Relaxed structures: Mg2Pb

In Mg2Pb, every Mg atom was replaced by Al, Ca or Ag. Each began in the structure of Mg2Pb, and the atoms and the lattice relaxed within its symmetry.

Mg2Pb (Fm-3m), relaxed in PBE (CP2K):
{"group": "Fm-3m", "cell": {"a": 7.048}, "sites": [["Mg", "8c", 0.25, 0.25, 0.25], ["Pb", "4a", 0, 0, 0]]}

Al2Pb (Fm-3m), unstable to distortion according to a learned potential, relaxed in LDA (Quantum ESPRESSO):
{"group": "Fm-3m", "cell": {"a": 6.746}, "sites": [["Al", "8c", 0.25, 0.25, 0.25], ["Pb", "4a", 0, 0, 0]]}

Al2Pb (Fm-3m), unstable to distortion according to a learned potential, relaxed in PBE (CP2K):
{"group": "Fm-3m", "cell": {"a": 6.937}, "sites": [["Al", "8c", 0.25, 0.25, 0.25], ["Pb", "4a", 0, 0, 0]]}

Ca2Pb (Fm-3m), relaxed in PBE (CP2K):
{"group": "Fm-3m", "cell": {"a": 7.703}, "sites": [["Ca", "8c", 0.25, 0.25, 0.25], ["Pb", "4a", 0, 0, 0]]}

Ag2Pb (Fm-3m), unstable to distortion according to a learned potential, relaxed in LDA (Quantum ESPRESSO):
{"group": "Fm-3m", "cell": {"a": 6.469}, "sites": [["Ag", "8c", 0.25, 0.25, 0.25], ["Pb", "4a", 0, 0, 0]]}

Ag2Pb (Fm-3m), unstable to distortion according to a learned potential, relaxed in PBE (CP2K):
{"group": "Fm-3m", "cell": {"a": 6.77}, "sites": [["Ag", "8c", 0.25, 0.25, 0.25], ["Pb", "4a", 0, 0, 0]]}

Ag2Pb (Fm-3m), held on the lattice of Mg2Pb, relaxed in r2SCAN (VASP):
{"group": "Fm-3m", "cell": {"a": 6.821}, "sites": [["Ag", "8c", 0.25, 0.25, 0.25], ["Pb", "4a", 0, 0, 0]]}

Ag2Pb (Fm-3m), held on the lattice of Mg2Pb, relaxed in LDA (Quantum ESPRESSO):
{"group": "Fm-3m", "cell": {"a": 6.742}, "sites": [["Ag", "8c", 0.25, 0.25, 0.25], ["Pb", "4a", 0, 0, 0]]}

Ag2Pb (Fm-3m), held on the lattice of Mg2Pb, relaxed in PBE (CP2K):
{"group": "Fm-3m", "cell": {"a": 7.051}, "sites": [["Ag", "8c", 0.25, 0.25, 0.25], ["Pb", "4a", 0, 0, 0]]}
